Relaxed structures: SbTe5

Biaxial strain was applied to SbTe5 in the (001) plane. Positive strain is tensile. The atoms and the rest of the lattice relaxed, so that the only stress is the imposed one.

SbTe5 (P2/m), relaxed in OFR2 (VASP):
{"group": "P2/m", "cell": {"a": 5.754, "b": 4.236, "c": 7.855, "beta": 94.08}, "sites": [["Sb", "1a", 0, 0, 0], ["Te", "1f", 0, 0.5, 0.5], ["Te", "2m", 0.2948, 0, 0.3413], ["Te", "2n", 0.3305, 0.5, 0.8591]]}

SbTe5 (P2/m), relaxed in HSEsol (our DFT code):
{"group": "P2/m", "cell": {"a": 5.768, "b": 4.188, "c": 7.825, "beta": 94.26}, "sites": [["Sb", "1a", 0, 0, 0], ["Te", "1f", 0, 0.5, 0.5], ["Te", "2m", 0.2912, 0, 0.3423], ["Te", "2n", 0.3324, 0.5, 0.8622]]}

SbTe5 (P2/m), relaxed in LDA (CP2K):
{"group": "P2/m", "cell": {"a": 5.617, "b": 4.283, "c": 7.82, "beta": 92.64}, "sites": [["Sb", "1a", 0, 0, 0], ["Te", "1f", 0, 0.5, 0.5], ["Te", "2m", 0.3077, 0, 0.3367], ["Te", "2n", 0.3298, 0.5, 0.8511]]}

SbTe5 (P2/m), +1% biaxial strain in the (001) plane, relaxed in r2SCAN (our DFT code):
{"group": "P2/m", "cell": {"a": 5.901, "b": 4.323, "c": 7.923, "beta": 94.21}, "sites": [["Sb", "1a", 0, 0, 0], ["Te", "1f", 0, 0.5, 0.5], ["Te", "2m", 0.2835, 0, 0.3437], ["Te", "2n", 0.3289, 0.5, 0.8657]]}

SbTe5 (P2/m), +1% biaxial strain in the (001) plane, relaxed in PBEsol (our DFT code):
{"group": "P2/m", "cell": {"a": 5.76, "b": 4.275, "c": 7.66, "beta": 92.71}, "sites": [["Sb", "1a", 0, 0, 0], ["Te", "1f", 0, 0.5, 0.5], ["Te", "2m", 0.305, 0, 0.3399], ["Te", "2n", 0.3293, 0.5, 0.8529]]}

SbTe5 (P2/m), +1% biaxial strain in the (001) plane, relaxed in OFR2 (VASP):
{"group": "P2/m", "cell": {"a": 5.811, "b": 4.279, "c": 7.733, "beta": 93.66}, "sites": [["Sb", "1a", 0, 0, 0], ["Te", "1f", 0, 0.5, 0.5], ["Te", "2m", 0.2944, 0, 0.3426], ["Te", "2n", 0.3293, 0.5, 0.8592]]}

SbTe5 (P2/m), +1% biaxial strain in the (001) plane, relaxed in HSE06 (our DFT code):
{"group": "P2/m", "cell": {"a": 5.86, "b": 4.278, "c": 7.868, "beta": 94.03}, "sites": [["Sb", "1a", 0, 0, 0], ["Te", "1f", 0, 0.5, 0.5], ["Te", "2m", 0.2846, 0, 0.3437], ["Te", "2n", 0.3313, 0.5, 0.8658]]}

SbTe5 (P2/m), +1% biaxial strain in the (001) plane, relaxed in HSEsol (our DFT code):
{"group": "P2/m", "cell": {"a": 5.825, "b": 4.23, "c": 7.696, "beta": 93.81}, "sites": [["Sb", "1a", 0, 0, 0], ["Te", "1f", 0, 0.5, 0.5], ["Te", "2m", 0.2914, 0, 0.344], ["Te", "2n", 0.3314, 0.5, 0.8621]]}

SbTe5 (P2/m), +1% biaxial strain in the (001) plane, relaxed in LDA (CP2K):
{"group": "P2/m", "cell": {"a": 5.681, "b": 4.321, "c": 7.695, "beta": 92.02}, "sites": [["Sb", "1a", 0, 0, 0], ["Te", "1f", 0, 0.5, 0.5], ["Te", "2m", 0.3081, 0, 0.3374], ["Te", "2n", 0.3284, 0.5, 0.8508]]}

SbTe5 (P2/m), +2% biaxial strain in the (001) plane, relaxed in r2SCAN (our DFT code):
{"group": "P2/m", "cell": {"a": 5.959, "b": 4.366, "c": 7.811, "beta": 93.91}, "sites": [["Sb", "1a", 0, 0, 0], ["Te", "1f", 0, 0.5, 0.5], ["Te", "2m", 0.2835, 0, 0.3457], ["Te", "2n", 0.3274, 0.5, 0.8659]]}

SbTe5 (P2/m), +2% biaxial strain in the (001) plane, relaxed in PBEsol (our DFT code):
{"group": "P2/m", "cell": {"a": 5.817, "b": 4.318, "c": 7.558, "beta": 92.4}, "sites": [["Sb", "1a", 0, 0, 0], ["Te", "1f", 0, 0.5, 0.5], ["Te", "2m", 0.3034, 0, 0.3415], ["Te", "2n", 0.3285, 0.5, 0.8538]]}

SbTe5 (P2/m), +2% biaxial strain in the (001) plane, relaxed in OFR2 (VASP):
{"group": "P2/m", "cell": {"a": 5.869, "b": 4.321, "c": 7.623, "beta": 93.28}, "sites": [["Sb", "1a", 0, 0, 0], ["Te", "1f", 0, 0.5, 0.5], ["Te", "2m", 0.2938, 0, 0.3442], ["Te", "2n", 0.3279, 0.5, 0.8595]]}

SbTe5 (P2/m), +2% biaxial strain in the (001) plane, relaxed in HSE06 (our DFT code):
{"group": "P2/m", "cell": {"a": 5.917, "b": 4.32, "c": 7.759, "beta": 93.64}, "sites": [["Sb", "1a", 0, 0, 0], ["Te", "1f", 0, 0.5, 0.5], ["Te", "2m", 0.2839, 0, 0.3452], ["Te", "2n", 0.3302, 0.5, 0.8661]]}

SbTe5 (P2/m), +2% biaxial strain in the (001) plane, relaxed in HSEsol (our DFT code):
{"group": "P2/m", "cell": {"a": 5.882, "b": 4.272, "c": 7.584, "beta": 93.38}, "sites": [["Sb", "1a", 0, 0, 0], ["Te", "1f", 0, 0.5, 0.5], ["Te", "2m", 0.2908, 0, 0.3453], ["Te", "2n", 0.3301, 0.5, 0.8623]]}

SbTe5 (P2/m), +2% biaxial strain in the (001) plane, relaxed in LDA (CP2K):
{"group": "P2/m", "cell": {"a": 5.738, "b": 4.364, "c": 7.569, "beta": 91.36}, "sites": [["Sb", "1a", 0, 0, 0], ["Te", "1f", 0, 0.5, 0.5], ["Te", "2m", 0.3077, 0, 0.338], ["Te", "2n", 0.3275, 0.5, 0.8505]]}

SbTe5 (P2/m), +3% biaxial strain in the (001) plane, relaxed in r2SCAN (our DFT code):
{"group": "P2/m", "cell": {"a": 6.017, "b": 4.409, "c": 7.706, "beta": 93.68}, "sites": [["Sb", "1a", 0, 0, 0], ["Te", "1f", 0, 0.5, 0.5], ["Te", "2m", 0.2827, 0, 0.3475], ["Te", "2n", 0.3248, 0.5, 0.8665]]}

SbTe5 (P2/m), +3% biaxial strain in the (001) plane, relaxed in PBEsol (our DFT code):
{"group": "P2/m", "cell": {"a": 5.875, "b": 4.36, "c": 7.451, "beta": 92.14}, "sites": [["Sb", "1a", 0, 0, 0], ["Te", "1f", 0, 0.5, 0.5], ["Te", "2m", 0.3018, 0, 0.343], ["Te", "2n", 0.3271, 0.5, 0.8545]]}

SbTe5 (P2/m), +3% biaxial strain in the (001) plane, relaxed in OFR2 (VASP):
{"group": "P2/m", "cell": {"a": 5.926, "b": 4.363, "c": 7.513, "beta": 92.95}, "sites": [["Sb", "1a", 0, 0, 0], ["Te", "1f", 0, 0.5, 0.5], ["Te", "2m", 0.2931, 0, 0.3457], ["Te", "2n", 0.3257, 0.5, 0.8599]]}

SbTe5 (P2/m), +3% biaxial strain in the (001) plane, relaxed in HSE06 (our DFT code):
{"group": "P2/m", "cell": {"a": 5.975, "b": 4.363, "c": 7.649, "beta": 93.36}, "sites": [["Sb", "1a", 0, 0, 0], ["Te", "1f", 0, 0.5, 0.5], ["Te", "2m", 0.2836, 0, 0.3473], ["Te", "2n", 0.3283, 0.5, 0.8666]]}

SbTe5 (P2/m), +3% biaxial strain in the (001) plane, relaxed in HSEsol (our DFT code):
{"group": "P2/m", "cell": {"a": 5.94, "b": 4.314, "c": 7.461, "beta": 93.08}, "sites": [["Sb", "1a", 0, 0, 0], ["Te", "1f", 0, 0.5, 0.5], ["Te", "2m", 0.2904, 0, 0.3472], ["Te", "2n", 0.3275, 0.5, 0.8625]]}

SbTe5 (P2/m), +3% biaxial strain in the (001) plane, relaxed in LDA (CP2K):
{"group": "P2/m", "cell": {"a": 5.797, "b": 4.407, "c": 7.411, "beta": 90.02}, "sites": [["Sb", "1a", 0, 0, 0], ["Te", "1f", 0, 0.5, 0.5], ["Te", "2m", 0.3089, 0, 0.6638], ["Te", "2n", 0.3259, 0.5, 0.1522]]}

SbTe5 (P2/m), +3% biaxial strain in the (001) plane, other dimensions held, relaxed in r2SCAN (our DFT code):
{"group": "P2/m", "cell": {"a": 6.018, "b": 4.409, "c": 8.042, "beta": 94.63}, "sites": [["Sb", "1a", 0, 0, 0], ["Te", "1f", 0, 0.5, 0.5], ["Te", "2m", 0.2715, 0, 0.3453], ["Te", "2n", 0.3259, 0.5, 0.8722]]}

SbTe5 (P2/m), +3% biaxial strain in the (001) plane, other dimensions held, relaxed in PBEsol (our DFT code):
{"group": "P2/m", "cell": {"a": 5.874, "b": 4.36, "c": 7.79, "beta": 93.36}, "sites": [["Sb", "1a", 0, 0, 0], ["Te", "1f", 0, 0.5, 0.5], ["Te", "2m", 0.2918, 0, 0.3428], ["Te", "2n", 0.3297, 0.5, 0.8602]]}

SbTe5 (P2/m), +3% biaxial strain in the (001) plane, other dimensions held, relaxed in OFR2 (VASP):
{"group": "P2/m", "cell": {"a": 5.927, "b": 4.363, "c": 7.856, "beta": 94.18}, "sites": [["Sb", "1a", 0, 0, 0], ["Te", "1f", 0, 0.5, 0.5], ["Te", "2m", 0.283, 0, 0.3454], ["Te", "2n", 0.3267, 0.5, 0.8657]]}

SbTe5 (P2/m), +3% biaxial strain in the (001) plane, other dimensions held, relaxed in HSE06 (our DFT code):
{"group": "P2/m", "cell": {"a": 5.976, "b": 4.363, "c": 7.991, "beta": 94.5}, "sites": [["Sb", "1a", 0, 0, 0], ["Te", "1f", 0, 0.5, 0.5], ["Te", "2m", 0.2718, 0, 0.3451], ["Te", "2n", 0.3281, 0.5, 0.8722]]}

SbTe5 (P2/m), +3% biaxial strain in the (001) plane, other dimensions held, relaxed in HSEsol (our DFT code):
{"group": "P2/m", "cell": {"a": 5.941, "b": 4.314, "c": 7.826, "beta": 94.37}, "sites": [["Sb", "1a", 0, 0, 0], ["Te", "1f", 0, 0.5, 0.5], ["Te", "2m", 0.2804, 0, 0.3463], ["Te", "2n", 0.3287, 0.5, 0.8682]]}

SbTe5 (P2/m), +3% biaxial strain in the (001) plane, other dimensions held, relaxed in LDA (CP2K):
{"group": "P2/m", "cell": {"a": 5.793, "b": 4.407, "c": 7.818, "beta": 92.76}, "sites": [["Sb", "1a", 0, 0, 0], ["Te", "1f", 0, 0.5, 0.5], ["Te", "2m", 0.296, 0, 0.341], ["Te", "2n", 0.3294, 0.5, 0.858]]}
